Relaxed structures: Ag2InAlS2Se2

In Ag2InAlS2Se2, every S atom was replaced by O or Te. Each began in the structure of Ag2InAlS2Se2, and the atoms and the lattice relaxed within its symmetry.

Ag2InAlS2Se2 (P1), relaxed in optPBE-vdW (VASP):
8
Lattice="6.0155 0.0097 0.012 0.0086 6.0186 -0.0245 -2.9576 -3.0313 5.6256" pbc="T T T"
Ag 5.943 6.012 -0.005
Se 4.438 1.818 1.348
S 1.721 4.617 1.268
In 3.027 0.151 2.809
Ag 0.233 3.222 2.803
Se -1.387 -1.268 4.337
S 1.416 1.456 4.266
Al 0.054 0.207 5.611

Ag2InAlS2Se2 (P1), relaxed in r2SCAN50 (VASP):
8
Lattice="5.9433 0.0022 0.0192 0.0011 5.9442 -0.0264 -2.9112 -2.9925 5.4727" pbc="T T T"
Ag 5.931 0.025 0.022
Se 4.324 1.756 1.306
S 1.723 4.548 1.268
In 2.972 0.144 2.742
Ag 0.173 3.124 2.72
Se -1.358 -1.183 4.187
S 1.433 1.422 4.165
Al 0.068 0.208 5.466

Ag2InAlS2Se2 (P1), relaxed in LDA (CP2K):
8
Lattice="5.7914 0.0057 0.0103 0.0047 5.7945 -0.0224 -2.8471 -2.915 5.5488" pbc="T T T"
Ag 5.738 5.792 -0.009
Se 4.313 1.735 1.326
S 1.605 4.447 1.264
In 2.903 0.149 2.773
Ag 0.211 3.089 2.762
S 1.371 1.456 4.212
Se -1.339 -1.257 4.264
Al 0.049 0.199 5.538

Ag2InAlO2Se2 (P1), relaxed in PBEsol (our DFT code) (doubtful: it relaxed to a cell whose proportions differ from the given one's by over 8%):
8
Lattice="5.2131 0.1395 0.1025 0.1322 5.7013 -0.119 -2.5471 -3.024 5.1229" pbc="T T T"
Al 2.657 3.419 0.007
O 1.713 4.505 1.005
Se 3.869 1.873 1.472
Ag 0.725 2.951 2.492
In 2.396 0.059 2.57
Se -1.114 -1.326 3.953
O 1.261 1.083 3.998
Ag 2.526 2.777 4.895

Ag2InAlO2Se2 (P1), relaxed in r2SCAN (our DFT code):
8
Lattice="5.4694 0.1327 0.1353 0.1293 5.7447 -0.1122 -2.6327 -3.0409 4.967" pbc="T T T"
O 1.871 4.515 1.015
Se 4.032 1.876 1.407
Ag 0.676 2.99 2.449
In 2.549 0.091 2.51
Se -1.187 -1.253 3.855
O 1.315 1.099 3.852
Ag 2.785 2.687 4.863
Al 0.164 0.4 4.965

Ag2InAlO2Se2 (P1), relaxed in optPBE-vdW (VASP):
8
Lattice="5.5859 0.1451 0.1265 0.1428 5.8089 -0.1091 -2.7025 -3.0762 5.0123" pbc="T T T"
O 1.927 4.565 1.015
Se 4.132 1.909 1.412
In 2.621 0.099 2.53
Ag 0.675 3.063 2.451
Se -1.222 -1.283 3.921
O 1.327 1.114 3.869
Ag 2.819 2.713 4.921
Al 0.167 0.407 4.998

Ag2InAlTe2Se2 (P1), relaxed in PBEsol (our DFT code):
8
Lattice="6.1616 0.0011 -0.0824 0.0003 6.171 0.0301 -3.1148 -3.0508 6.0012" pbc="T T T"
Al 3.114 3.095 -0.026
Se 4.57 1.767 1.365
Te 1.6 4.687 1.42
In 3.194 0.184 2.948
Ag -0.139 3.282 3
Te 1.463 1.683 4.539
Se -1.444 -1.295 4.574
Ag -3.084 -2.758 6

Ag2InAlTe2Se2 (P1), relaxed in r2SCAN (our DFT code):
8
Lattice="6.2536 0.0029 -0.088 0.0021 6.2636 0.0372 -3.1678 -3.0906 5.997" pbc="T T T"
Al 3.161 3.146 -0.024
Se 4.593 1.793 1.356
Te 1.664 4.753 1.428
In 3.235 0.193 2.944
Ag -0.148 3.332 3
Te 1.481 1.677 4.538
Se -1.462 -1.263 4.574
Ag -3.131 -2.799 5.994

Ag2InAlTe2Se2 (P1), relaxed in optPBE-vdW (VASP):
8
Lattice="6.3329 0.0028 -0.0877 0.002 6.3431 0.0359 -3.2064 -3.1315 6.0816" pbc="T T T"
Al 3.202 3.188 -0.025
Se 4.658 1.821 1.368
Te 1.677 4.805 1.444
In 3.27 0.196 2.986
Ag -0.148 3.37 3.042
Se -1.473 -1.284 4.642
Te 1.494 1.707 4.609
Ag -3.161 -2.84 6.078

Ag2InAlTe2Se2 (P1), relaxed in r2SCAN50 (VASP):
8
Lattice="6.2414 0.0033 -0.094 0.0025 6.2491 0.0428 -3.1688 -3.0778 5.9094" pbc="T T T"
Al 3.152 3.14 -0.025
Se 4.542 1.783 1.342
Te 1.697 4.747 1.412
In 3.223 0.195 2.897
Ag -0.145 3.328 2.96
Se -1.467 -1.218 4.499
Te 1.484 1.636 4.467
Ag -3.138 -2.779 5.908

Ag2InAlTe2Se2 (P1), relaxed in LDA (CP2K):
8
Lattice="6.1168 0.0012 -0.0796 0.0003 6.125 0.0295 -3.0899 -3.0285 5.9686" pbc="T T T"
Al 3.096 3.075 -0.025
Se 4.54 1.751 1.355
Te 1.589 4.647 1.416
In 3.175 0.179 2.933
Ag -0.158 3.251 2.983
Te 1.456 1.67 4.516
Se -1.427 -1.286 4.552
Ag -3.054 -2.724 5.967
